Relaxed structures: YAlO3

In YAlO3, one Al atom in 8 was replaced by Mg, Ge or Sn. All runs used one cell of 40 atoms, in which the atoms and the lattice relaxed.

Mg substituting for Al in YAlO3 (R32), 1 in 8, spin-polarized, relaxed in r2SCAN:
{"group": "R3", "cell": {"a": 10.735, "c": 13.848}, "sites": [["Al", "3a", 0, 0, 0.397], ["Al", "9b", 0.0007, 0.5, 0.6021], ["Al", "9b", 0.1653, 0.8292, 0.7321], ["Mg", "3a", 0, 0, 0.6071], ["O", "9b", 0.0047, 0.8324, 0.0035], ["O", "9b", 0.0063, 0.8227, 0.6679], ["O", "9b", 0.0088, 0.3384, 0.6649], ["O", "9b", 0.0354, 0.1987, 0.8323], ["O", "9b", 0.0355, 0.702, 0.8362], ["O", "9b", 0.137, 0.0051, 0.4905], ["O", "9b", 0.164, 0.4619, 0.8333], ["O", "9b", 0.1658, 0.1585, 0.3305], ["Y", "3a", 0, 0, 0.1172], ["Y", "3a", 0, 0, 0.8953], ["Y", "9b", 0.1665, 0.8316, 0.4445], ["Y", "9b", 0.1679, 0.832, 0.2234]]}

Mg substituting for Al in YAlO3 (R32), 1 in 8, spin-polarized, relaxed in PBEsol:
{"group": "R3", "cell": {"a": 10.706, "c": 13.842}, "sites": [["Al", "3a", 0, 0, 0.3965], ["Al", "9b", 0.0005, 0.4999, 0.6026], ["Al", "9b", 0.1654, 0.8294, 0.7319], ["Mg", "3a", 0, 0, 0.6074], ["O", "9b", 0.0002, 0.6318, 0.503], ["O", "9b", 0.0048, 0.8337, 0.0038], ["O", "9b", 0.005, 0.8215, 0.6677], ["O", "9b", 0.0078, 0.3372, 0.6648], ["O", "9b", 0.0348, 0.1981, 0.8322], ["O", "9b", 0.1376, 0.0053, 0.4905], ["O", "9b", 0.1638, 0.4622, 0.8332], ["O", "9b", 0.1657, 0.1596, 0.3304], ["Y", "3a", 0, 0, 0.117], ["Y", "3a", 0, 0, 0.8955], ["Y", "9b", 0.1664, 0.8318, 0.4442], ["Y", "9b", 0.168, 0.8319, 0.2235]]}

Ge substituting for Al in YAlO3 (R32), 1 in 8, spin-polarized, relaxed in r2SCAN:
{"group": "R3", "cell": {"a": 10.788, "c": 13.757}, "sites": [["Al", "3a", 0, 0, 0.3928], ["Al", "9b", 0.0013, 0.5003, 0.6022], ["Al", "9b", 0.1672, 0.8296, 0.7324], ["Ge", "3a", 0, 0, 0.5991], ["O", "9b", 0.0053, 0.834, 0.002], ["O", "9b", 0.0062, 0.8124, 0.6654], ["O", "9b", 0.0062, 0.3392, 0.6658], ["O", "9b", 0.0349, 0.1994, 0.8302], ["O", "9b", 0.0363, 0.7029, 0.8362], ["O", "9b", 0.1344, 0.0053, 0.4981], ["O", "9b", 0.1637, 0.1578, 0.3327], ["O", "9b", 0.1673, 0.4633, 0.8331], ["Y", "3a", 0, 0, 0.1128], ["Y", "3a", 0, 0, 0.8903], ["Y", "9b", 0.0003, 0.5021, 0.1135], ["Y", "9b", 0.0049, 0.5027, 0.89]]}

Ge substituting for Al in YAlO3 (R32), 1 in 8, spin-polarized, relaxed in PBEsol:
{"group": "R3", "cell": {"a": 10.748, "c": 13.784}, "sites": [["Al", "3a", 0, 0, 0.3936], ["Al", "9b", 0.0011, 0.5007, 0.6026], ["Al", "9b", 0.1679, 0.8304, 0.7324], ["Ge", "3a", 0, 0, 0.6014], ["O", "9b", 0.004, 0.8339, 0.0013], ["O", "9b", 0.0046, 0.8145, 0.6658], ["O", "9b", 0.0054, 0.3382, 0.6659], ["O", "9b", 0.0342, 0.1993, 0.8304], ["O", "9b", 0.0356, 0.7021, 0.836], ["O", "9b", 0.1362, 0.0068, 0.4969], ["O", "9b", 0.1643, 0.1596, 0.3328], ["O", "9b", 0.1679, 0.4645, 0.8332], ["Y", "3a", 0, 0, 0.1114], ["Y", "3a", 0, 0, 0.8899], ["Y", "9b", 0.0012, 0.5026, 0.1133], ["Y", "9b", 0.005, 0.5024, 0.8906]]}

Sn substituting for Al in YAlO3 (R32), 1 in 8, spin-polarized, relaxed in r2SCAN:
{"group": "R3", "cell": {"a": 10.828, "c": 13.758}, "sites": [["Al", "3a", 0, 0, 0.3954], ["Al", "9b", 0.0017, 0.5007, 0.6025], ["Al", "9b", 0.1674, 0.8283, 0.7332], ["O", "9b", 0.0018, 0.6309, 0.5035], ["O", "9b", 0.0067, 0.8064, 0.6648], ["O", "9b", 0.0069, 0.3389, 0.6645], ["O", "9b", 0.0072, 0.836, 0.0025], ["O", "9b", 0.0337, 0.1988, 0.8286], ["O", "9b", 0.1396, 0.0111, 0.4955], ["O", "9b", 0.1633, 0.1578, 0.3321], ["O", "9b", 0.1691, 0.4633, 0.8325], ["Sn", "3a", 0, 0, 0.6164], ["Y", "3a", 0, 0, 0.1116], ["Y", "3a", 0, 0, 0.8888], ["Y", "9b", 0.0044, 0.5037, 0.1143], ["Y", "9b", 0.0089, 0.5051, 0.8887]]}

Sn substituting for Al in YAlO3 (R32), 1 in 8, spin-polarized, relaxed in PBEsol:
{"group": "R3", "cell": {"a": 10.79, "c": 13.797}, "sites": [["Al", "3a", 0, 0, 0.395], ["Al", "9b", 0.0015, 0.5011, 0.6029], ["Al", "9b", 0.1679, 0.8289, 0.7332], ["O", "9b", 0.0016, 0.6316, 0.5037], ["O", "9b", 0.0052, 0.8058, 0.6656], ["O", "9b", 0.0062, 0.3379, 0.6645], ["O", "9b", 0.0065, 0.8364, 0.002], ["O", "9b", 0.0329, 0.1982, 0.8283], ["O", "9b", 0.1414, 0.013, 0.4942], ["O", "9b", 0.1634, 0.159, 0.332], ["O", "9b", 0.1695, 0.4642, 0.8326], ["Sn", "3a", 0, 0, 0.6163], ["Y", "3a", 0, 0, 0.1106], ["Y", "3a", 0, 0, 0.8889], ["Y", "9b", 0.0051, 0.5043, 0.1143], ["Y", "9b", 0.0091, 0.5046, 0.8897]]}
